Relaxed structures: FeCo3

The crystal structure of FeCo3 was changed from Cmmm to P4/mmm or Pm-3m. The composition was held, and the atoms and the lattice relaxed within each structure's symmetry.

FeCo3 (Cmmm), spin-polarized, relaxed in SCAN (VASP):
{"group": "Cmmm", "cell": {"a": 4.965, "b": 7.097, "c": 2.488}, "sites": [["Co", "2a", 0, 0, 0], ["Co", "4f", 0.25, 0.25, 0.5], ["Fe", "2b", 0, 0.5, 0]]}

FeCo3 (Cmmm), spin-polarized, relaxed in WC (SIESTA):
{"group": "Cmmm", "cell": {"a": 4.951, "b": 6.969, "c": 2.483}, "sites": [["Co", "2a", 0, 0, 0], ["Co", "4f", 0.25, 0.25, 0.5], ["Fe", "2b", 0, 0.5, 0]]}

FeCo3 (P4/mmm), spin-polarized, relaxed in SCAN (VASP):
{"group": "P4/mmm", "cell": {"a": 2.457, "c": 7.202}, "sites": [["Co", "1b", 0, 0, 0.5], ["Co", "2h", 0.5, 0.5, 0.2599], ["Fe", "1a", 0, 0, 0]]}

FeCo3 (P4/mmm), spin-polarized, relaxed in WC (SIESTA):
{"group": "P4/mmm", "cell": {"a": 2.474, "c": 7.013}, "sites": [["Co", "1b", 0, 0, 0.5], ["Co", "2h", 0.5, 0.5, 0.2576], ["Fe", "1a", 0, 0, 0]]}

FeCo3 (Pm-3m), spin-polarized, relaxed in PBEsol (VASP):
{"group": "Pm-3m", "cell": {"a": 3.483}, "sites": [["Co", "3c", 0, 0.5, 0.5], ["Fe", "1a", 0, 0, 0]]}

FeCo3 (Pm-3m), spin-polarized, relaxed in SCAN (VASP):
{"group": "Pm-3m", "cell": {"a": 3.525}, "sites": [["Co", "3c", 0, 0.5, 0.5], ["Fe", "1a", 0, 0, 0]]}

FeCo3 (Pm-3m), spin-polarized, relaxed in WC (SIESTA):
{"group": "Pm-3m", "cell": {"a": 3.503}, "sites": [["Co", "3c", 0, 0.5, 0.5], ["Fe", "1a", 0, 0, 0]]}
